Relaxed structures: CaIr2B2

Films of CaIr2B2 with (010) faces were cut to different thicknesses. Each has the bulk's composition, and bare surfaces. The in-plane lattice was held at the bulk's, and all atoms relaxed.

CaIr2B2 (Fddd), relaxed in r2SCAN:
{"group": "Fddd", "origin": 2, "cell": {"a": 5.948, "b": 9.243, "c": 10.657}, "sites": [["B", "16f", 0.125, 0.3027, 0.125], ["Ca", "8b", 0.125, 0.125, 0.625], ["Ir", "16g", 0.125, 0.125, 0.2553]]}

CaIr2B2 (Fddd), relaxed in PBEsol:
{"group": "Fddd", "origin": 2, "cell": {"a": 5.912, "b": 9.195, "c": 10.649}, "sites": [["B", "16f", 0.125, 0.3034, 0.125], ["Ca", "8b", 0.125, 0.125, 0.625], ["Ir", "16g", 0.125, 0.125, 0.2546]]}

CaIr2B2 (Fddd), relaxed in r2SCAN+SOC:
{"group": "Fddd", "origin": 2, "cell": {"a": 5.946, "b": 9.23, "c": 10.655}, "sites": [["B", "16f", 0.125, 0.3032, 0.125], ["Ca", "8b", 0.125, 0.125, 0.625], ["Ir", "16g", 0.125, 0.125, 0.255]]}

The (010) surface of CaIr2B2 (Fddd), 4.6 Å film, relaxed in r2SCAN:
10
Lattice="5.9477 0 0 -2.9739 5.3288 0 0 0 16.6159" pbc="T T F"
B 0 0 6.802
Ca 1.487 2.664 7.017
Ir 4.499 1.242 7.209
Ir -1.525 4.087 7.209
B 2.974 0 7.838
B -1.487 2.664 8.778
Ir 2.936 1.422 9.407
Ir 0.038 3.906 9.407
Ca 0 0 9.599
B 1.487 2.664 9.814

The (010) surface of CaIr2B2 (Fddd), 4.6 Å film, relaxed in PBEsol:
10
Lattice="5.9119 0 0 -2.9559 5.3247 0 0 0 16.6159" pbc="T T F"
B 0 0 6.809
Ca 1.478 2.662 7.036
Ir 4.478 1.262 7.218
Ir -1.522 4.062 7.218
B 2.956 0 7.807
B -1.478 2.662 8.809
Ir 2.911 1.4 9.398
Ir 0.044 3.925 9.398
Ca 0 0 9.58
B 1.478 2.662 9.807

The (010) surface of CaIr2B2 (Fddd), 4.6 Å film, relaxed in r2SCAN+SOC:
10
Lattice="5.9456 0 0 -2.9728 5.3277 0 0 0 16.6159" pbc="T T F"
B 0 0 6.818
Ca 1.486 2.664 7.004
Ir 4.5 1.252 7.218
Ir -1.528 4.075 7.218
B 2.973 0 7.814
B -1.486 2.664 8.802
Ir 2.932 1.412 9.398
Ir 0.041 3.916 9.398
Ca 0 0 9.612
B 1.486 2.664 9.798

The (010) surface of CaIr2B2 (Fddd), 6.9 Å film, relaxed in r2SCAN:
15
Lattice="5.9477 0 0 -2.9739 5.3288 0 0 0 18.9146" pbc="T T F"
B 0 0 6.713
Ca 1.487 2.664 7.025
Ir 4.48 1.22 7.189
Ir -1.506 4.109 7.189
B 2.974 0 7.817
B -1.487 2.664 8.731
Ca 0 0 9.457
Ir 2.974 1.416 9.457
Ir 0 3.912 9.457
B 1.487 2.664 10.183
B 2.974 0 11.098
Ir 1.467 1.22 11.726
Ir 1.506 4.109 11.726
Ca -1.487 2.664 11.89
B 0 0 12.201

The (010) surface of CaIr2B2 (Fddd), 6.9 Å film, relaxed in PBEsol:
15
Lattice="5.9119 0 0 -2.9559 5.3247 0 0 0 18.9146" pbc="T T F"
B 0 0 6.731
Ca 1.478 2.662 7.059
Ir 4.455 1.235 7.197
Ir -1.499 4.089 7.197
B 2.956 0 7.813
B -1.478 2.662 8.748
Ca 0 0 9.457
Ir 2.956 1.402 9.457
Ir 0 3.923 9.457
B 1.478 2.662 10.166
B 2.956 0 11.102
Ir 1.457 1.235 11.717
Ir 1.499 4.089 11.717
Ca -1.478 2.662 11.856
B 0 0 12.183

The (010) surface of CaIr2B2 (Fddd), 6.9 Å film, relaxed in r2SCAN+SOC:
15
Lattice="5.9456 0 0 -2.9728 5.3277 0 0 0 18.9146" pbc="T T F"
B 0 0 6.731
Ca 1.486 2.664 7.022
Ir 4.478 1.23 7.193
Ir -1.506 4.097 7.193
B 2.973 0 7.81
B -1.486 2.664 8.744
Ca 0 0 9.457
Ir 2.973 1.409 9.457
Ir 0 3.918 9.457
B 1.486 2.664 10.17
B 2.973 0 11.105
Ir 1.467 1.23 11.721
Ir 1.506 4.097 11.721
Ca -1.486 2.664 11.893
B 0 0 12.183

The (010) surface of CaIr2B2 (Fddd), 9.2 Å film, relaxed in r2SCAN:
20
Lattice="5.9477 0 0 -2.9739 5.3288 0 0 0 21.2132" pbc="T T F"
B 0 0 6.736
Ca 1.487 2.664 7.01
Ir 4.477 1.232 7.18
Ir -1.503 4.097 7.18
B 2.974 0 7.8
B -1.487 2.664 8.722
Ir 2.956 1.394 9.443
Ir 0.018 3.935 9.443
Ca 0 0 9.474
B 1.487 2.664 10.11
B 2.974 0 11.103
Ca -1.487 2.664 11.739
Ir 1.505 1.271 11.77
Ir 1.469 4.058 11.77
B 0 0 12.491
B 1.487 2.664 13.413
Ir -0.016 1.432 14.033
Ir 2.99 3.897 14.033
Ca 2.974 0 14.203
B -1.487 2.664 14.477

The (010) surface of CaIr2B2 (Fddd), 9.2 Å film, relaxed in PBEsol:
20
Lattice="5.9119 0 0 -2.9559 5.3247 0 0 0 21.2132" pbc="T T F"
B 0 0 6.759
Ca 1.478 2.662 7.048
Ir 4.453 1.249 7.196
Ir -1.497 4.076 7.196
B 2.956 0 7.798
B -1.478 2.662 8.751
Ir 2.937 1.383 9.447
Ir 0.019 3.942 9.447
Ca 0 0 9.482
B 1.478 2.662 10.111
B 2.956 0 11.102
Ca -1.478 2.662 11.732
Ir 1.497 1.28 11.766
Ir 1.459 4.045 11.766
B 0 0 12.462
B 1.478 2.662 13.415
Ir -0.019 1.414 14.017
Ir 2.975 3.911 14.017
Ca 2.956 0 14.166
B -1.478 2.662 14.454

The (010) surface of CaIr2B2 (Fddd), 9.2 Å film, relaxed in r2SCAN+SOC:
20
Lattice="5.9456 0 0 -2.9728 5.3277 0 0 0 21.2132" pbc="T T F"
B 0 0 6.755
Ca 1.486 2.664 7.012
Ir 4.475 1.239 7.187
Ir -1.502 4.088 7.187
B 2.973 0 7.794
B -1.486 2.664 8.735
Ir 2.955 1.39 9.445
Ir 0.018 3.938 9.445
Ca 0 0 9.481
B 1.486 2.664 10.109
B 2.973 0 11.104
Ca -1.486 2.664 11.732
Ir 1.504 1.274 11.768
Ir 1.469 4.054 11.768
B 0 0 12.478
B 1.486 2.664 13.419
Ir -0.016 1.425 14.026
Ir 2.988 3.903 14.026
Ca 2.973 0 14.201
B -1.486 2.664 14.459
